ScIn3Si4O14 (R-3m)

This crystal was built from In2Si2O7 (Fd-3m) by replacing 25% of the In by Sc in an ordered pattern.

Structure relaxed by r2SCAN in the program VASP. Also run on that structure: the hybrid HSE06 (VASP). Relaxed separately: PBEsol (VASP) and the machine-learned potential SevenNet-0.

Computing times, on virtual CPUs of a shared Intel Xeon server
Method | k-points | One run
r2SCAN (VASP) | 4×4×4 | 2.8 min on 4 CPUs
PBEsol (VASP) | 4×4×4 | 2.6 min on 1 CPU
rSCAN (VASP) | 4×4×4 | 3 min on 4 CPUs
HSE06 (VASP) | 2×2×2 | 5.7 min on 8 CPUs
DD-RSH-CAM (VASP) | 2×2×2 | 6.4 min on 8 CPUs
SevenNet-0 | n/a | under 1 s on 1 CPU
One run is the wall time to compute the 22-atom cell from scratch, at fixed geometry with those k-points, plus any analysis of its bands, orbitals and charges, which differs between methods. One run of DD-RSH-CAM (VASP) leaves out the run for its permittivity.

Trigonal, R-3m (No. 166, hexagonal axes), with a = 6.610 Å, c = 16.525 Å
O 6c (0, 0, 0.1225), 18h (0.0691, 0.5346, 0.1074), 18h (0.4024, 0.2012, 0.0215)
Si 3b (0, 0, 1/2), 9e (0, 1/2, 0)
Sc 3a (0, 0, 0)
In 9d (0, 1/2, 1/2)

Sc has 8 O at 2.02 to 2.33 Å; In has 8 O at 2.04 to 2.43 Å; Si has 6 O at 1.78 to 1.82 Å.

Property | r2SCAN | HSE06 | PBEsol | SevenNet-0
Band gap (eV) | 3.15 | 4.22 | 2.42 | n/a
Formation energy (eV/atom) | −2.670 | n/a | −2.527 | −2.387
Volume per atom (Å³) | 9.47 | n/a | 9.50 | 9.79
Bulk modulus (GPa) | 262 | n/a | 248 | 233
Harmonic-mean electron mass (m_e) | 0.356 | n/a | 0.330 | n/a
Harmonic-mean hole mass (m_e) | 1.32 | n/a | 1.28 | n/a
Mean electronic permittivity | n/a | n/a | 4.28 | n/a
Shear modulus (GPa) | 121 | n/a | 114 | 95
Debye temperature from elasticity (K) | 720 | n/a | 699 | 643

In r2SCAN the gap is indirect; the valence edge is mainly O p; the conduction edge is mainly In s and O s. The hybrid DD-RSH-CAM in the program VASP disagrees on the band gap, giving 5.50 eV.

At 0 K, PBEsol finds it unstable, with imaginary vibration at the zone centre (down to 40i cm⁻¹).